Crystal record: FeNi2TeO6 (R3)

The starting structure is that of Ni3TeO6 (R3), with the Ni on one of its sites replaced by Fe.

VASP relaxed the atoms and the lattice in PBE+U, with PBE PAW potentials (O, Fe_pv, Ni_pv, Te), a 520 eV cutoff, Gaussian smearing of 0.05 eV, U = 5.3 eV on Fe d, U = 6.2 eV on Ni d and 5×5×5 k-points along the computed cell's own vectors. r2SCAN was run once at that geometry, with no U, from the same starting spins. The spins are collinear and spin–orbit coupling is left out, so no moment has an orbital part. An atom's moment is the part within a sphere round it, so the atoms' moments needn't add up to the cell's. In a test, such moments on V to Ni lay typically 0.2 to 0.4 μB from measured ordered moments. In a test, a search of spin orders like the one below ended with antiparallel spins for three in four known antiferromagnets, and with parallel ones for seven in eight ferromagnets.

Computing times, on virtual CPUs of a shared Intel Xeon server
Method | k-points | Work | Runs | Total CPU time
PBE+U (VASP) | 5×5×5 | 1 cell of 10 atoms, relaxed | 24 | 1.8 h
r2SCAN (VASP) | 5×5×5 | 1 cell of 10 atoms, fixed geometry | 1 | 12 min
A total includes any relaxation, mostly from another method's geometry, and further runs for band edges, spin states, other properties or references, whose cells and meshes can differ.

In a metal, r2SCAN tends to overstate moments. The PBE+U formation energy is against the pure elements, each relaxed by the same method but with no U on Fe or Ni. It includes the fitted corrections of Wang et al. (2021) that the Materials Project uses: −0.687 eV for each O, −2.256 eV for each Fe and −2.541 eV for each Ni. In a test on known compounds, such values lay typically 0.05 eV per atom from measured enthalpies, and over 0.18 in one case of ten. It doesn't show whether the crystal is stable against other compounds.

The crystal is trigonal (R3). Its 10-atom cell in fractional coordinates:
a, b, c = 5.588, 5.588, 5.588 Å; α, β, γ = 55.82°, 55.82°, 55.82°
O 0.8776 0.5844 0.1984
O 0.1984 0.8776 0.5844
O 0.5844 0.1984 0.8776
O 0.681 0.0934 0.382
O 0.0934 0.382 0.681
O 0.382 0.681 0.0934
Fe 0.4929 0.4929 0.4929
Ni 0.9863 0.9863 0.9863
Ni 0.7832 0.7832 0.7832
Te 0.2893 0.2893 0.2893

Spin moments in μB, in the same order of atoms:
PBE+U: −0.02 −0.02 −0.02 0.01 0.01 0.01 4.20 −1.76 1.77 −0.11
r2SCAN: 0.00 0.00 0.00 0.03 0.03 0.03 3.96 −1.61 1.64 −0.10

Net spin moment of the 10-atom cell: PBE+U gives 4.15 μB, r2SCAN gives 4.07 μB
Formation energy: PBE+U gives −1.402 eV/atom
Volume: PBE+U gives 11.14 Å³ per atom

In PBE+U the state given has antiparallel spins that don't cancel, and no gap or one of under 0.1 eV. Its spins started with sizes of 5 μB on Fe and 1 μB on Ni. The crystal was first relaxed from a start with parallel spins, and two other patterns of signs were then tried at that geometry. The lower lay 37 meV per atom of Fe or Ni below the first state, so it was relaxed in its turn and is the one given. The first had parallel spins, with a net moment of 8.18 μB for this cell. An order that wasn't tried may lie lower. The relaxation kept the symmetry of the atoms and their starting spins. Any distortions of under 0.02 Å were then averaged out.